Tetragonal Ni2NCl from first principles

This crystal was modelled from Ni2NF (C2; itself made from CuO by substitution) by replacing F by Cl.

Method
We optimised the atoms and lattice with plane-wave PBEsol in GPAW, keeping the symmetry. For comparison we relaxed it with the machine-learned potential PET-OMAD-S.

Computing times, on virtual CPUs of a shared server
Method | k-points | One run
PBEsol (GPAW) | 14×14×7 | 9.3 min on 2 CPUs
revTPSS (VASP) | 14×14×7 | not given
PET-OMAD-S | n/a | under 1 s on 1 CPU
One run is the wall time to compute the 4-atom cell from scratch, at fixed geometry with those k-points, plus any analysis of its bands, orbitals and charges, which differs between methods.

A machine-learned potential finds that this structure, once disturbed, distorts and gains at least 70 meV per atom. The density of states is a broadened average over interpolated bands, and can be 20% or more from the value at the Fermi level itself. The orbitals' densities at the program's own Fermi level add up to more than the PBEsol density of states. Two such values in three are over 10% too low, and some by half. The properties listed below are for a state with no moment on Ni. The Fermi velocity is from interpolated bands, which at times puts it 10 to 20% too low.

Structure
The crystal is tetragonal (P-4m2). Its primitive cell in POSCAR format:
Ni2NCl
1.0
2.0637 -2.0642 0.0433
2.0637 2.0642 0.0433
-0.122 0 5.8158
N Cl Ni
1 1 2
Direct
0.5 0.5 0.5
0.5 0.5 0
0.5 0 0.3055
0 0.5 0.6945

Properties
Property | Method and value
Formation energy (eV/atom) | PBEsol gives 0.057
Volume per atom (Å³) | PBEsol gives 12.39, PET-OMAD-S gives 12.57
Bulk modulus (GPa) | PET-OMAD-S gives 95
Density of states at E_F (states/eV per atom) | PBEsol gives 0.50
Highest phonon at Γ (cm⁻¹) | PET-OMAD-S gives 718
Mean Fermi velocity (10⁵ m/s) | PBEsol gives 1.5

It has no band gap in PBEsol, and the states at the Fermi level are mainly Ni d. Local-orbital LDA in the program CP2K disagrees on the formation energy, giving −0.114 eV/atom.

Stability
At 0 K, local-orbital LDA in the program CP2K finds no imaginary vibration at the zone centre, though PET-OMAD-S finds it unstable, with imaginary vibration in a supercell of 16 atoms (down to 42i cm⁻¹). In PBEsol it is unstable against its elements.